Relaxed structures from a DFT study of interstitial Ru in CdS (P63mc)

They can include metastable forms and reference structures, such as a clean host or a free molecule. Learned potentials proposed many of the starting structures, and made any amorphous part.

A periodic cell (Cd48RuS48, charge +3, atomic moments summing to 0.9 μB), relaxed in r2SCAN+rVV10:
97
Lattice="0 0 13.4722 12.4308 7.1769 0 0 14.3539 0" pbc="T T T"
Cd 8.369 9.544 0.004
Cd 12.406 16.894 0
Ru 12.401 7.208 0.848
S 10.63 6.194 2.326
S 12.389 9.276 2.33
S 1.756 13.355 2.316
S 4.14 2.436 2.513
S 2.064 5.955 2.486
S 6.234 6.061 2.49
S 4.058 9.616 2.488
S 8.229 9.628 2.517
S 10.318 13.133 2.492
S 6.149 13.236 2.484
S 12.41 16.746 2.514
S 8.323 16.789 2.488
Cd 4.182 4.825 3.348
Cd 8.233 4.797 3.332
Cd 4.112 11.998 3.299
Cd 12.408 11.999 3.313
Cd 2.027 8.345 3.358
Cd 6.15 8.462 3.36
Cd 8.198 12.013 3.36
Cd 10.363 15.521 3.356
Cd 6.231 15.629 3.35
Cd 2.137 1.299 3.479
Cd 10.212 8.47 3.49
Cd 12.392 19.046 3.48
S 8.313 4.847 5.837
S 12.402 11.933 5.824
S 4.06 12.032 5.814
S 4.127 4.794 5.869
S 2.015 8.409 5.878
S 6.205 8.43 5.881
S 8.249 11.972 5.88
S 6.174 15.609 5.87
S 10.364 15.592 5.876
S 2.04 1.233 5.963
S 10.332 8.406 5.975
S 12.404 19.178 5.964
Cd 2.046 6.002 6.645
Cd 4.105 9.611 6.643
Cd 6.178 13.202 6.643
Cd 10.329 13.186 6.645
Cd 6.192 6.022 6.651
Cd 8.272 16.778 6.653
Cd 4.125 2.432 6.786
Cd 10.341 6.018 6.812
Cd 8.254 9.608 6.802
Cd 12.401 9.598 6.814
Cd 2.041 13.199 6.805
Cd 12.406 16.777 6.798
S 2.062 6.049 9.183
S 6.152 6.015 9.188
S 4.14 9.571 9.181
S 6.231 13.191 9.182
S 10.318 13.23 9.182
S 8.241 16.747 9.19
S 4.072 2.4 9.329
S 8.329 9.569 9.345
S 2.07 13.182 9.347
S 12.405 16.848 9.34
S 10.315 5.999 9.354
S 12.41 9.626 9.354
Cd 4.098 4.828 10.045
Cd 8.182 4.775 9.956
Cd 2.06 8.421 10.043
Cd 6.197 8.395 10.042
Cd 4.199 11.949 9.954
Cd 8.284 12.003 10.041
Cd 12.405 12.085 9.954
Cd 6.187 15.563 10.047
Cd 10.321 15.599 10.048
Cd 2.015 1.209 10.165
Cd 10.389 8.374 10.182
Cd 12.41 19.227 10.182
S 7.997 4.665 12.503
S 4.385 11.834 12.496
S 12.399 12.302 12.498
S 4.001 4.754 12.593
S 6.315 8.339 12.59
S 2.047 8.543 12.59
S 8.392 11.925 12.591
S 6.066 15.506 12.593
S 10.328 15.726 12.595
S 1.811 1.097 12.808
S 10.596 8.249 12.84
S 12.409 19.452 12.824
Cd 2.457 12.989 13.328
Cd 9.95 5.749 13.362
Cd 6.035 5.981 13.439
Cd 2.084 6.17 13.435
Cd 4.232 9.479 13.438
Cd 12.425 10.064 13.355
Cd 6.351 13.138 13.435
Cd 10.291 13.353 13.444
Cd 8.138 16.66 13.438
Cd 4.02 2.374 13.47

A periodic cell (Cd24RuS24, atomic moments summing to 1.8 μB), relaxed in r2SCAN+rVV10:
49
Lattice="8.2872 0 -6.7361 -4.1436 7.1769 -6.7361 4.1436 7.1769 6.7361" pbc="T T T"
Cd 4.104 4.873 -10.109
Cd 2.147 8.486 -9.934
Ru 4.391 9.977 -9.149
S 4.105 4.749 -7.573
S 6.077 8.522 -7.574
S 1.959 8.254 -7.39
Cd 6.108 6.099 -6.859
Cd -2.089 5.994 -6.71
Cd 8.205 9.597 -6.744
Cd 6.181 13.09 -6.678
Cd 2.025 5.848 -6.647
Cd 3.927 9.47 -6.377
S 8.331 2.171 -4.593
S 6.154 6.128 -4.314
S 4.21 2.375 -4.211
S -2.036 5.961 -4.178
S 0.102 9.624 -4.202
S 8.297 9.659 -4.213
S 6.195 13.266 -4.154
S 2.13 5.965 -4.127
S 4.176 9.617 -3.946
Cd 8.293 4.982 -3.804
Cd -1.918 8.359 -3.47
Cd 4.237 4.749 -3.405
Cd 0.041 4.783 -3.371
Cd 2.086 8.352 -3.32
Cd 6.307 8.432 -3.295
Cd 4.159 12.073 -3.308
S 2.055 1.166 -0.924
S 4.164 4.742 -0.879
S 10.28 8.269 -0.933
S 8.332 4.611 -0.821
S -0.063 4.858 -0.834
S 6.23 8.312 -0.778
S 1.998 8.392 -0.802
S 4.093 11.911 -0.784
S -0.006 11.992 -0.821
Cd -0.079 2.387 -0.382
Cd 6.271 5.874 -0.062
Cd 2.106 5.972 -0.124
Cd 4.051 2.383 0.011
Cd 4.125 9.503 -0.012
Cd 8.316 9.535 0.002
S 2.181 6.093 2.402
S 6.219 5.947 2.481
S 4.204 9.585 2.53
Cd 6.28 8.336 3.273
Cd 2.079 8.445 3.281
Cd 4.12 4.822 3.395

A periodic cell (Cd48RuS48, charge +1, atomic moments summing to 2.6 μB), relaxed in r2SCAN+rVV10:
97
Lattice="0 0 13.4722 12.4308 7.1769 0 0 14.3539 0" pbc="T T T"
Ru 2.316 3.719 2.194
S 0.104 2.446 2.496
S 1.935 6.029 2.464
S 6.228 5.983 2.527
S 10.396 6.008 2.524
S 0.001 9.527 2.523
S 4.192 9.549 2.522
S 8.338 9.577 2.524
S 2.052 13.074 2.512
S 6.186 13.168 2.523
S 10.28 13.175 2.511
S 4.127 16.591 2.461
S 8.3 16.79 2.522
Cd 8.325 4.827 3.363
Cd 6.277 8.378 3.362
Cd 10.392 8.384 3.372
Cd 2.11 8.472 3.401
Cd 4.147 11.936 3.367
Cd 8.233 11.958 3.369
Cd 6.327 15.523 3.4
Cd 10.344 15.557 3.368
Cd 12.406 19.083 3.369
Cd 12.264 12.035 3.488
Cd 2.06 15.362 3.492
Cd 4.287 4.862 3.6
S 2.078 8.368 5.91
S 6.233 8.384 5.892
S 10.368 8.371 5.894
S 0.001 11.941 5.897
S 4.145 11.945 5.897
S 8.276 11.962 5.897
S 6.221 15.547 5.909
S 10.351 15.551 5.897
S 8.309 19.14 5.893
S 12.406 11.967 5.974
S 2.069 15.518 5.977
S 4.187 4.803 6.066
Cd 4.161 9.559 6.744
Cd 8.299 9.577 6.735
Cd 6.205 13.145 6.741
Cd 12.421 16.733 6.742
Cd 8.292 16.758 6.744
Cd 10.378 20.33 6.736
Cd 2.058 5.992 6.759
Cd 6.3 6.025 6.781
Cd 12.419 9.557 6.757
Cd 2.072 13.1 6.761
Cd 10.315 13.178 6.761
Cd 4.154 16.718 6.759
S 2.065 5.985 9.284
S 6.26 6 9.295
S 0.001 9.557 9.269
S 4.153 9.557 9.272
S 8.296 9.569 9.265
S 12.42 9.557 9.277
S 2.075 13.122 9.281
S 6.211 13.152 9.268
S 10.336 13.168 9.281
S 4.152 16.726 9.284
S 8.288 16.75 9.271
S 10.37 20.328 9.266
Cd 4.168 4.791 10.013
Cd 2.066 15.524 10.049
Cd 2.076 8.381 10.104
Cd 6.229 8.389 10.119
Cd 10.349 8.358 10.104
Cd 4.154 11.945 10.106
Cd 8.277 11.954 10.102
Cd 12.411 11.959 10.053
Cd 6.233 15.537 10.102
Cd 10.357 15.557 10.105
Cd 8.312 19.132 10.119
Cd 12.426 19.122 10.105
S 4.178 4.798 12.551
S 2.073 8.353 12.638
S 10.345 8.359 12.638
S 4.139 11.943 12.638
S 12.389 11.949 12.588
S 8.267 11.965 12.634
S 2.044 15.513 12.585
S 6.206 15.549 12.637
S 10.346 15.549 12.638
S 12.429 19.111 12.637
S 6.224 8.372 12.651
S 8.296 19.137 12.651
Cd 4.105 2.401 13.336
Cd 2.067 5.931 13.34
Cd 6.217 5.976 13.447
Cd 12.423 9.56 13.388
Cd 2.067 13.141 13.441
Cd 10.344 13.156 13.439
Cd 4.142 9.551 13.453
Cd 8.289 9.581 13.456
Cd 6.195 13.157 13.455
Cd 8.276 16.744 13.453
Cd 12.428 16.72 13.456
Cd 10.374 20.321 13.457

A periodic cell (Cd24RuS24, charge +1, atomic moments summing to 2.6 μB), relaxed in r2SCAN+rVV10:
49
Lattice="8.2872 0 -6.7361 -4.1436 7.1769 -6.7361 4.1436 7.1769 6.7361" pbc="T T T"
Cd 4.11 4.868 -10.084
Cd 5.945 8.561 -9.653
S 2.171 8.374 -7.673
S 4.122 4.831 -7.565
S 6.206 8.413 -7.276
Cd 4.116 2.443 -6.743
Cd 6.196 5.934 -6.691
Cd 2.052 6.032 -6.732
Cd 4.081 9.654 -6.63
Ru -1.338 7.99 -5.302
S 8.267 2.497 -4.255
S -2.066 5.98 -4.262
S 0.053 9.609 -4.276
S 4.116 2.466 -4.197
S 2.061 6.045 -4.214
S 6.199 6.045 -4.175
S 8.317 9.657 -4.151
S 6.214 13.218 -4.235
S 4.149 9.607 -4.134
Cd 6.207 1.265 -3.481
Cd 0.024 4.797 -3.424
Cd 4.128 4.862 -3.38
Cd 6.25 8.434 -3.367
Cd 4.175 12.006 -3.395
Cd 8.249 4.86 -3.346
Cd 2.089 8.411 -3.34
Cd 10.365 8.422 -3.346
S -0.029 4.845 -0.89
S -0.082 11.947 -0.904
S 4.205 11.929 -0.865
S 2.05 1.233 -0.839
S 8.266 4.812 -0.82
S 4.115 4.897 -0.845
S 2.063 8.405 -0.821
S 6.223 8.396 -0.832
S 10.328 8.411 -0.819
Cd 4.34 2.52 -0.22
Cd 2.053 12.971 -0.2
Cd -0.044 2.469 -0.077
Cd 2.01 6.018 0.011
Cd 6.216 6.031 0.013
Cd 10.333 6.022 -0.02
Cd 4.154 9.55 0.011
Cd 0.064 9.624 0.073
S 2.021 6.046 2.532
S 4.158 9.576 2.547
S 6.204 5.971 2.552
Cd 4.072 4.829 3.296
Cd 6.234 8.367 3.286

A periodic cell (Cd24RuS24, charge +3, net moment 1 μB), relaxed in HSE06:
49
Lattice="8.2872 0 -6.7361 -4.1436 7.1769 -6.7361 4.1436 7.1769 6.7361" pbc="T T T"
Ru 4.154 7.181 -12.633
S 4.256 4.679 -7.518
S 1.928 8.316 -7.544
S 6.255 8.533 -7.52
Cd 2.237 5.949 -6.726
Cd 6.159 6.146 -6.728
Cd 4.032 9.43 -6.732
Cd 4.226 2.283 -6.614
Cd -0.121 9.538 -6.614
Cd 8.341 9.699 -6.608
S 6.567 13.308 -4.469
S 8.289 2.042 -4.445
S -2.342 6.192 -4.414
S 6.146 5.927 -4.222
S 2.043 6.068 -4.223
S 4.238 9.543 -4.226
S 4.058 2.377 -4.099
S 8.353 9.499 -4.095
S 0.064 9.666 -4.101
Cd 8.224 4.754 -3.519
Cd -0.023 4.865 -3.519
Cd 4.149 11.91 -3.494
Cd 1.977 1.213 -3.263
Cd 6.112 1.233 -3.295
Cd 4.053 4.795 -3.337
Cd 6.263 8.3 -3.326
Cd 10.41 8.28 -3.278
Cd 2.139 8.437 -3.32
Cd -1.95 8.474 -3.271
Cd 8.334 11.842 -3.267
Cd 0.057 12.052 -3.278
S 8.019 4.58 -0.997
S -0.042 5.103 -0.992
S 4.431 11.832 -0.983
S 4.009 4.716 -0.803
S 6.327 8.287 -0.793
S 2.087 8.505 -0.788
S 1.797 1.068 -0.625
S 10.592 8.197 -0.64
S 0.027 12.265 -0.636
Cd -0.084 2.849 -0.168
Cd 9.973 5.707 -0.169
Cd 2.496 12.962 -0.118
Cd 6.066 5.91 0.009
Cd 2.086 6.123 0.02
Cd 4.268 9.469 0.033
S 2.066 5.909 2.568
S 6.269 6.026 2.563
S 4.093 9.612 2.579

A periodic cell (Cd24RuS24, charge +2), relaxed in HSE06:
49
Lattice="8.2872 0 -6.7361 -4.1436 7.1769 -6.7361 4.1436 7.1769 6.7361" pbc="T T T"
Ru 4.128 7.189 -12.661
S 4.216 4.696 -7.498
S 1.917 8.334 -7.5
S 6.218 8.513 -7.494
Cd 8.21 2.807 -6.859
Cd 2.182 5.952 -6.705
Cd 6.143 6.121 -6.706
Cd 4.019 9.465 -6.701
Cd 4.217 2.282 -6.62
Cd -0.166 9.545 -6.617
Cd 8.313 9.711 -6.619
S 8.246 2.06 -4.391
S -2.36 6.184 -4.385
S 6.503 13.308 -4.39
S 6.157 5.924 -4.195
S 2.015 6.064 -4.195
S 4.211 9.584 -4.192
S 4.038 2.387 -4.1
S 8.337 9.508 -4.099
S 0.02 9.661 -4.098
Cd 8.236 4.683 -3.52
Cd -0.108 4.891 -3.531
Cd 4.259 12.011 -3.531
Cd 1.956 1.217 -3.26
Cd 6.092 1.239 -3.261
Cd 4.045 4.798 -3.331
Cd 6.242 8.315 -3.333
Cd 10.394 8.287 -3.261
Cd -2.003 8.466 -3.254
Cd 2.107 8.454 -3.326
Cd 8.303 11.86 -3.26
Cd 0.049 12.049 -3.264
S 8.052 4.619 -0.974
S -0.068 5.062 -0.979
S 4.367 11.871 -0.979
S 4.002 4.739 -0.796
S 6.294 8.3 -0.796
S 2.066 8.502 -0.791
S 1.825 1.114 -0.657
S 10.529 8.229 -0.656
S 0.007 12.201 -0.663
Cd 10.018 5.735 -0.128
Cd 2.42 13.011 -0.128
Cd 6.072 5.923 0.015
Cd 2.052 6.116 0.012
Cd 4.236 9.504 0.013
S 2.049 5.914 2.561
S 6.268 6.019 2.563
S 4.073 9.627 2.561

A periodic cell (Cd24RuS24, charge +1, net moment 3 μB), relaxed in HSE06:
49
Lattice="8.2872 0 -6.7361 -4.1436 7.1769 -6.7361 4.1436 7.1769 6.7361" pbc="T T T"
Ru 4.225 7.365 -11.295
S 4.123 4.759 -7.512
S 2.051 8.371 -7.477
S 6.234 8.351 -7.455
Cd 6.213 5.93 -6.713
Cd 2.047 5.96 -6.713
Cd 4.145 9.568 -6.728
S 8.25 2.479 -4.274
S -2.126 5.932 -4.287
S 6.315 13.177 -4.272
S 4.141 2.402 -4.234
S 2.063 6.001 -4.19
S 6.2 5.975 -4.19
S 8.29 9.521 -4.225
S 0.007 9.562 -4.216
S 4.164 9.614 -4.201
Cd 0.041 4.77 -3.366
Cd 4.125 4.78 -3.376
Cd 8.315 4.928 -3.355
Cd 2.103 8.405 -3.39
Cd 6.204 8.367 -3.387
Cd 4.146 11.995 -3.386
Cd 8.297 11.797 -3.252
Cd 6.096 1.267 -3.207
Cd -1.942 8.439 -3.174
S 2.077 1.185 -0.938
S -0.033 4.749 -0.858
S 4.13 4.761 -0.85
S 8.287 4.761 -0.857
S 10.326 8.339 -0.929
S 2.066 8.358 -0.863
S 6.209 8.363 -0.859
S -0.003 11.931 -0.924
S 4.149 11.97 -0.873
Cd -0.021 2.32 -0.13
Cd 2.048 5.958 -0.074
Cd 6.205 5.967 -0.068
Cd 10.376 5.958 -0.104
Cd 4.135 9.566 -0.072
Cd 2.047 13.15 -0.128
Cd 4.079 2.386 -0.007
Cd 8.292 9.515 -0.027
Cd 0.041 9.589 -0.01
S 2.102 5.972 2.463
S 6.252 5.995 2.469
S 4.136 9.603 2.465
Cd 4.184 4.795 3.279
Cd 2.105 8.356 3.279
Cd 6.196 8.389 3.268

A periodic cell (Cd24RuS24, net moment 2 μB), relaxed in HSE06:
49
Lattice="8.2872 0 -6.7361 -4.1436 7.1769 -6.7361 4.1436 7.1769 6.7361" pbc="T T T"
Ru 4.218 7.237 -11.24
Cd 4.173 4.794 -9.943
Cd 2.056 8.392 -9.95
Cd 6.265 8.399 -9.91
S 4.125 4.764 -7.455
S 2.047 8.375 -7.46
S 6.248 8.365 -7.428
Cd 6.222 5.942 -6.682
Cd 2.03 5.965 -6.689
Cd 4.146 9.559 -6.697
S -2.014 5.95 -4.353
S 8.272 2.463 -4.322
S 6.211 13.157 -4.326
S 4.2 2.386 -4.212
S 2.068 5.977 -4.163
S 6.221 5.999 -4.157
S -0.038 9.545 -4.205
S 4.141 9.58 -4.168
S 8.293 9.642 -4.191
Cd 0.002 4.752 -3.373
Cd 4.146 4.772 -3.379
Cd 8.307 4.817 -3.367
Cd 2.056 8.39 -3.385
Cd 6.245 8.405 -3.387
Cd 4.157 11.987 -3.399
S 2.079 1.209 -0.984
S 10.326 8.35 -0.967
S -0.001 11.94 -0.969
S -0.046 4.74 -0.862
S 8.298 4.746 -0.857
S 4.139 11.98 -0.883
S 4.125 4.764 -0.842
S 2.05 8.367 -0.847
S 6.223 8.368 -0.849
Cd -0.019 2.295 -0.106
Cd 2.027 5.954 -0.08
Cd 6.219 5.96 -0.082
Cd 10.394 5.977 -0.116
Cd 4.136 9.578 -0.093
Cd 2.025 13.191 -0.139
Cd 4.067 2.378 0.004
Cd 8.319 9.509 -0.001
Cd 0.038 9.633 0.022
S 4.153 9.577 2.445
S 2.062 5.985 2.457
S 6.236 5.975 2.454
Cd 4.152 4.793 3.236
Cd 2.078 8.381 3.243
Cd 6.23 8.382 3.225

A periodic cell (Cd24RuS24, charge +1, net moment 1 μB), relaxed in HSE06:
49
Lattice="8.2872 0 -6.7361 -4.1436 7.1769 -6.7361 4.1436 7.1769 6.7361" pbc="T T T"
Ru 4.131 7.243 -12.652
Cd 4.168 4.706 -9.999
Cd 6.222 8.471 -10.018
S 4.171 4.665 -7.488
S 1.976 8.339 -7.514
S 6.172 8.408 -7.508
Cd 6.108 12.884 -6.88
Cd 8.24 2.78 -6.72
Cd 2.139 5.951 -6.705
Cd 6.12 6.036 -6.67
Cd -0.164 9.464 -6.698
Cd 4.051 9.516 -6.701
Cd 8.308 9.492 -6.655
S -2.335 6.166 -4.368
S 6.487 13.328 -4.323
S 8.266 2.437 -4.181
S 6.145 5.988 -4.151
S 2.032 6.053 -4.187
S 0.004 9.556 -4.185
S 4.204 9.642 -4.183
S 4.059 2.388 -4.087
S 8.341 9.521 -4.119
Cd -0.14 4.95 -3.522
Cd 4.287 12.091 -3.535
Cd 8.253 4.833 -3.374
Cd 2.122 8.455 -3.354
Cd 1.94 1.245 -3.273
Cd 6.174 1.297 -3.285
Cd 4.061 4.802 -3.315
Cd 6.23 8.377 -3.327
Cd 10.424 8.347 -3.246
S 4.285 11.922 -0.963
S -0.075 5.011 -0.948
S -0.004 11.83 -0.895
S 4.049 4.708 -0.777
S 8.137 4.719 -0.839
S 6.274 8.335 -0.79
S 2.117 8.412 -0.822
S 1.818 1.107 -0.699
S 10.534 8.258 -0.667
Cd 2.183 12.922 -0.207
Cd 2.059 6.043 0.012
Cd 6.093 5.958 0.033
Cd 4.215 9.553 -0.001
Cd 8.376 9.427 0.125
S 4.081 9.683 2.543
S 2.069 5.988 2.56
S 6.244 6.04 2.57
Cd 4.171 4.773 3.305

A periodic cell (Cd24RuS24, charge +4, net moment 2 μB), relaxed in HSE06:
49
Lattice="8.2872 0 -6.7361 -4.1436 7.1769 -6.7361 4.1436 7.1769 6.7361" pbc="T T T"
Ru 4.091 7.145 -12.551
S 4.27 4.697 -7.555
S 1.919 8.315 -7.567
S 6.251 8.548 -7.52
Cd -1.616 5.806 -6.858
Cd 2.252 5.954 -6.771
Cd 6.154 6.165 -6.75
Cd 4.022 9.42 -6.752
Cd 4.199 2.314 -6.631
Cd -0.113 9.552 -6.618
Cd 8.349 9.665 -6.61
S 8.295 2.002 -4.46
S -2.384 6.246 -4.463
S 6.614 13.356 -4.533
S 2.068 6.069 -4.268
S 6.118 5.95 -4.248
S 4.215 9.485 -4.249
S 4.031 2.399 -4.122
S 8.348 9.482 -4.103
S 0.079 9.664 -4.11
Cd 8.196 4.913 -3.459
Cd 0.186 4.741 -3.429
Cd 3.897 11.745 -3.391
Cd 6.09 1.33 -3.294
Cd 4.058 4.808 -3.328
Cd 6.25 8.307 -3.317
Cd 10.41 8.292 -3.271
Cd 2.121 8.401 -3.307
Cd -1.927 8.495 -3.256
Cd 8.402 11.806 -3.286
Cd 0.041 12.036 -3.274
Cd 1.994 1.198 -3.244
S 8.008 4.589 -0.974
S -0.027 5.12 -0.967
S 4.44 11.809 -0.963
S 4.004 4.722 -0.805
S 6.332 8.283 -0.797
S 2.096 8.499 -0.787
S 1.801 1.076 -0.615
S 10.583 8.232 -0.62
S 0.055 12.231 -0.617
Cd 10.018 5.713 -0.322
Cd -0.054 2.872 -0.135
Cd 6.051 5.92 0.012
Cd 2.104 6.131 0.043
Cd 4.273 9.45 0.034
S 2.069 5.919 2.591
S 6.231 6.029 2.563
S 4.106 9.57 2.579

A periodic cell (Cd24RuS24, charge -2), relaxed in HSE06:
49
Lattice="8.2872 0 -6.7361 -4.1436 7.1769 -6.7361 4.1436 7.1769 6.7361" pbc="T T T"
Ru 4.664 7.47 -11.293
Cd 2.235 8.092 -10.153
Cd 3.952 5.09 -10.134
S 4.036 4.789 -7.557
S 2.104 8.342 -7.569
S 6.257 8.393 -7.336
Cd 6.198 5.898 -6.864
Cd 1.932 5.947 -6.764
Cd 4.113 9.677 -6.776
Cd -2.313 6.154 -6.551
Cd 8.342 9.63 -6.635
Cd 6.834 13.487 -6.262
S 4.323 2.347 -4.282
S 6.172 6.046 -4.266
S 0.175 9.668 -4.288
S 2.026 5.836 -4.203
S 4.053 9.496 -4.194
S 8.321 9.737 -4.131
S 5.715 12.9 -4.057
S 8.488 2.482 -3.99
S -1.901 6.151 -3.817
Cd 6.24 8.466 -3.454
Cd -0.014 4.563 -3.351
Cd 4.176 4.723 -3.445
Cd 2.054 8.215 -3.406
Cd 8.163 4.893 -3.268
Cd 3.692 11.793 -3.171
Cd -1.709 8.65 -3.053
S 2.19 1.229 -1.055
S -0.038 11.888 -0.959
S 4.166 4.789 -0.903
S 2.006 8.292 -0.866
S 6.188 8.372 -0.895
S 10.327 8.364 -0.932
S -0.035 4.573 -0.803
S 8.435 4.882 -0.789
S 3.89 11.966 -0.659
Cd 4.164 2.373 -0.091
Cd 2.01 5.867 -0.1
Cd 6.298 5.94 -0.084
Cd 4.087 9.513 -0.073
Cd 8.299 9.555 -0.08
Cd 0.08 2.115 0.108
S 1.924 6.012 2.424
S 6.044 5.976 2.438
S 4.176 9.432 2.451
Cd 6.374 8.353 3.193
Cd 3.96 4.865 3.297
Cd 2.045 8.368 3.316

A periodic cell (Cd24RuS24, charge -1, net moment 1 μB), relaxed in HSE06:
49
Lattice="8.2872 0 -6.7361 -4.1436 7.1769 -6.7361 4.1436 7.1769 6.7361" pbc="T T T"
Ru 4.689 7.483 -11.16
Cd 4.022 5.058 -10.087
Cd 2.219 8.134 -10.124
S 2.065 8.31 -7.559
S 4.074 4.792 -7.53
S 6.308 8.407 -7.415
Cd 4.186 2.394 -6.761
Cd 6.176 5.958 -6.77
Cd 4.125 9.516 -6.758
Cd 1.948 5.922 -6.739
Cd -2.215 6.133 -6.696
Cd 6.19 13.14 -6.657
Cd 8.356 9.64 -6.604
S 4.318 2.365 -4.235
S 8.366 2.522 -4.183
S 2.031 5.864 -4.185
S -1.887 5.997 -4.186
S 6.164 6.069 -4.214
S 4.112 9.474 -4.203
S 0.245 9.711 -4.238
S 5.855 12.948 -4.202
S 8.337 9.728 -4.098
Cd 2.216 1.218 -3.511
Cd 4.164 4.741 -3.406
Cd 6.276 8.471 -3.382
Cd 0.017 4.609 -3.278
Cd 8.168 4.881 -3.315
Cd 2.107 8.232 -3.35
Cd 3.842 11.813 -3.307
Cd -1.668 8.606 -3.162
S 2.162 1.253 -1
S 4.104 4.79 -0.865
S 10.352 8.312 -0.864
S -0.065 4.659 -0.779
S 8.24 4.75 -0.82
S 2.028 8.318 -0.816
S 6.218 8.386 -0.836
S 3.976 11.946 -0.796
S -0.055 11.968 -0.849
Cd 0.056 2.187 0.043
Cd 4.172 2.388 -0.028
Cd 1.993 5.905 -0.019
Cd 6.179 5.976 -0.038
Cd 4.108 9.549 -0.041
S 1.964 6.012 2.516
S 6.1 6.006 2.483
S 4.183 9.481 2.489
Cd 4.036 4.889 3.374
Cd 2.071 8.395 3.355

A periodic cell (Cd24RuS24, charge +4, net moment 2 μB), relaxed in DD-RSH-CAM:
49
Lattice="8.2872 0 -6.7361 -4.1436 7.1769 -6.7361 4.1436 7.1769 6.7361" pbc="T T T"
Ru 4.107 7.156 -12.549
S 4.289 4.692 -7.553
S 1.903 8.304 -7.569
S 6.245 8.569 -7.519
Cd 2.264 5.943 -6.775
Cd 6.16 6.183 -6.752
Cd 3.999 9.42 -6.755
Cd 4.195 2.308 -6.633
Cd -0.122 9.55 -6.616
Cd 8.357 9.667 -6.606
S 8.294 2.005 -4.454
S -2.381 6.239 -4.458
S 6.61 13.353 -4.533
S 6.121 5.939 -4.254
S 2.054 6.072 -4.274
S 4.222 9.497 -4.254
S 4.021 2.403 -4.121
S 8.355 9.475 -4.097
S 0.084 9.671 -4.106
Cd 8.193 4.873 -3.474
Cd 0.144 4.764 -3.449
Cd 3.964 11.782 -3.427
Cd 6.076 1.323 -3.296
Cd 4.051 4.815 -3.333
Cd 6.248 8.301 -3.326
Cd 10.411 8.284 -3.254
Cd 2.132 8.404 -3.312
Cd 8.383 11.801 -3.284
Cd 0.05 12.039 -3.256
Cd 1.987 1.202 -3.24
Cd -1.912 8.497 -3.247
S 7.995 4.581 -0.986
S -0.026 5.135 -0.975
S 4.452 11.802 -0.978
S 3.985 4.719 -0.808
S 6.339 8.262 -0.805
S 2.108 8.512 -0.791
S 1.797 1.076 -0.604
S 10.584 8.225 -0.598
S 0.053 12.235 -0.594
Cd 9.997 5.7 -0.314
Cd -0.061 2.893 -0.139
Cd 2.543 12.971 -0.13
Cd 6.039 5.902 0.017
Cd 4.295 9.445 0.034
Cd 2.1 6.148 0.05
S 2.068 5.908 2.604
S 6.242 6.027 2.569
S 4.095 9.578 2.582

A periodic cell (Cd24RuS24, charge +3, net moment 1 μB), relaxed in DD-RSH-CAM:
49
Lattice="8.2872 0 -6.7361 -4.1436 7.1769 -6.7361 4.1436 7.1769 6.7361" pbc="T T T"
Ru 4.15 7.181 -12.631
S 4.269 4.675 -7.523
S 1.917 8.308 -7.539
S 6.247 8.542 -7.526
Cd 2.245 5.942 -6.726
Cd 6.158 6.155 -6.729
Cd 4.02 9.428 -6.73
Cd 4.231 2.281 -6.611
Cd -0.125 9.539 -6.611
Cd 8.338 9.696 -6.609
S 6.549 13.317 -4.465
S 8.276 2.046 -4.444
S -2.339 6.193 -4.435
S 6.149 5.926 -4.225
S 2.041 6.069 -4.224
S 4.242 9.544 -4.226
S 4.046 2.384 -4.096
S 8.358 9.502 -4.093
S 0.068 9.668 -4.098
Cd 8.222 4.735 -3.523
Cd -0.031 4.872 -3.524
Cd 4.174 11.92 -3.503
Cd 1.975 1.209 -3.256
Cd 6.103 1.241 -3.291
Cd 4.052 4.8 -3.336
Cd 6.265 8.299 -3.327
Cd 10.411 8.278 -3.27
Cd 2.143 8.438 -3.319
Cd -1.958 8.483 -3.279
Cd 8.324 11.851 -3.273
Cd 0.061 12.052 -3.275
S 8.004 4.575 -1.002
S -0.043 5.116 -0.996
S 4.451 11.82 -0.992
S 3.997 4.717 -0.8
S 6.336 8.28 -0.793
S 2.092 8.514 -0.786
S 1.801 1.07 -0.617
S 10.603 8.188 -0.625
S 0.027 12.258 -0.631
Cd -0.067 2.859 -0.171
Cd 9.975 5.679 -0.169
Cd 2.501 12.954 -0.15
Cd 6.059 5.906 0.012
Cd 2.082 6.132 0.026
Cd 4.278 9.467 0.038
S 2.063 5.905 2.577
S 6.276 6.022 2.567
S 4.091 9.615 2.587

A periodic cell (Cd24RuS24, charge +2), relaxed in DD-RSH-CAM:
49
Lattice="8.2872 0 -6.7361 -4.1436 7.1769 -6.7361 4.1436 7.1769 6.7361" pbc="T T T"
Ru 4.127 7.189 -12.641
Cd 6.28 8.463 -9.996
S 4.221 4.694 -7.501
S 1.914 8.332 -7.503
S 6.218 8.517 -7.497
Cd 2.186 5.951 -6.704
Cd 6.143 6.124 -6.706
Cd 4.016 9.464 -6.701
Cd 4.221 2.281 -6.622
Cd -0.17 9.543 -6.619
Cd 8.313 9.715 -6.621
S 8.246 2.078 -4.394
S -2.347 6.175 -4.39
S 6.489 13.301 -4.392
S 6.157 5.923 -4.194
S 2.015 6.064 -4.194
S 4.212 9.585 -4.191
S 4.04 2.385 -4.101
S 8.338 9.51 -4.099
S 0.018 9.661 -4.099
Cd 8.236 4.682 -3.519
Cd -0.108 4.891 -3.531
Cd 4.259 12.011 -3.53
Cd 1.957 1.219 -3.256
Cd 6.096 1.237 -3.266
Cd 4.044 4.797 -3.332
Cd 6.243 8.314 -3.333
Cd 10.392 8.287 -3.258
Cd 2.107 8.455 -3.326
Cd 8.302 11.865 -3.265
Cd 0.05 12.047 -3.26
S 8.043 4.614 -0.976
S -0.067 5.073 -0.981
S 4.376 11.864 -0.981
S 3.999 4.737 -0.795
S 6.297 8.298 -0.796
S 2.067 8.505 -0.79
S 1.819 1.11 -0.652
S 10.534 8.226 -0.651
S 0.009 12.207 -0.657
Cd -0.077 2.812 -0.13
Cd 10.014 5.732 -0.133
Cd 2.425 13.008 -0.134
Cd 6.069 5.921 0.016
Cd 2.052 6.119 0.014
Cd 4.238 9.503 0.014
S 2.05 5.914 2.565
S 6.267 6.021 2.567
S 4.072 9.626 2.565
